Trigonal KTiPBr from first principles

The starting structure is that of KCrS2 (R-3m), with Cr replaced by Ti and S replaced by equal parts of P and Br in one ordered arrangement.

The geometry is from PBEsol (GPAW, 550 eV cutoff) under symmetry constraints. Values from the machine-learned potential PET-OMat-S follow a separate relaxation.

Computing times, on virtual CPUs of a shared server
Method | k-points | One run
PBEsol (GPAW) | 11×11×11 | 6.5 min on 6 CPUs
PET-OMat-S | n/a | under 1 s on 1 CPU
One run is the wall time to compute the 4-atom cell from scratch, at fixed geometry with those k-points, plus any analysis of its bands, orbitals and charges, which differs between methods.

The density of states is a broadened average over interpolated bands, and can be 20% or more from the value at the Fermi level itself. The formation energy's elemental references include the Br2 molecule and orthorhombic P. The Fermi velocity is from interpolated bands, which at times puts it 10 to 20% too low. Bulk KTiPBr was computed with parallel spins. At its relaxed geometry under PBEsol, one antiparallel start ends about 85 meV per magnetic atom higher, and no other order was tried.

Property | PBEsol | PET-OMat-S
Formation energy (eV/atom) | −0.942 | −0.930
Spin moment per atom (μB) | 0.25 | n/a
Volume per atom (Å³) | 23.40 | 25.05
Bulk modulus (GPa) | n/a | 35
Density of states at E_F (states/eV per atom) | 0.50 | n/a
Mean Fermi velocity (10⁵ m/s) | 1.0 | n/a

It has no band gap in PBEsol, and the states at the Fermi level are mainly Ti d.

At 0 K, PET-OMat-S finds no imaginary vibration in a supercell of 16 atoms.

The crystal is trigonal (R3m). Its primitive cell in extended XYZ format, in Å:
4
Lattice="1.8893 3.2724 0 -1.8893 3.2724 0 0 -2.1816 7.5696" pbc="T T T"
P 0 4.363 1.399
K 0 2.182 3.599
Ti 0 0 0.325
Br 0 0 6.032